Relaxed structures: Pb2SnS3

In Pb2SnS3, a fraction x of the Pb atoms was replaced by Cd. Every composition used one cell of 12 atoms with 4 of these sites, and the atoms and the lattice relaxed.

Pb2SnS3 (P21/m), relaxed in r2SCAN (VASP):
{"group": "P2_1/m", "cell": {"a": 7.323, "b": 4.176, "c": 10.245, "beta": 90.55}, "sites": [["Pb", "2e", 0.0847, 0.25, 0.8307], ["Pb", "2e", 0.2467, 0.75, 0.5024], ["S", "2e", 0.0695, 0.25, 0.3384], ["S", "2e", 0.2739, 0.75, 0.9952], ["S", "2e", 0.4055, 0.25, 0.6772], ["Sn", "2e", 0.4318, 0.25, 0.1607]]}

CdPbSnS3 (Pm), relaxed in r2SCAN (VASP):
{"group": "Pm", "cell": {"a": 7.073, "b": 4.046, "c": 10.277, "beta": 90.79}, "sites": [["Cd", "1a", 0.227, 0, 0.5315], ["Cd", "1a", 0.9307, 0, 0.8408], ["Pb", "1b", 0.0755, 0.5, 0.1698], ["Pb", "1b", 0.7477, 0.5, 0.5022], ["S", "1a", 0.2651, 0, 0.0026], ["S", "1a", 0.5439, 0, 0.6521], ["S", "1a", 0.9668, 0, 0.36], ["S", "1b", 0.0636, 0.5, 0.679], ["S", "1b", 0.4236, 0.5, 0.3089], ["S", "1b", 0.7642, 0.5, 0.9576], ["Sn", "1a", 0.5661, 0, 0.165], ["Sn", "1b", 0.4257, 0.5, 0.8304]]}

Cd2SnS3 (P21/m), relaxed in r2SCAN (VASP):
{"group": "P2_1/m", "cell": {"a": 6.8, "b": 3.956, "c": 9.668, "beta": 90.04}, "sites": [["Cd", "2e", 0.0826, 0.25, 0.8303], ["Cd", "2e", 0.2476, 0.75, 0.4971], ["S", "2e", 0.0709, 0.25, 0.3375], ["S", "2e", 0.2359, 0.75, 0.9941], ["S", "2e", 0.4114, 0.25, 0.6565], ["Sn", "2e", 0.4165, 0.25, 0.1706]]}
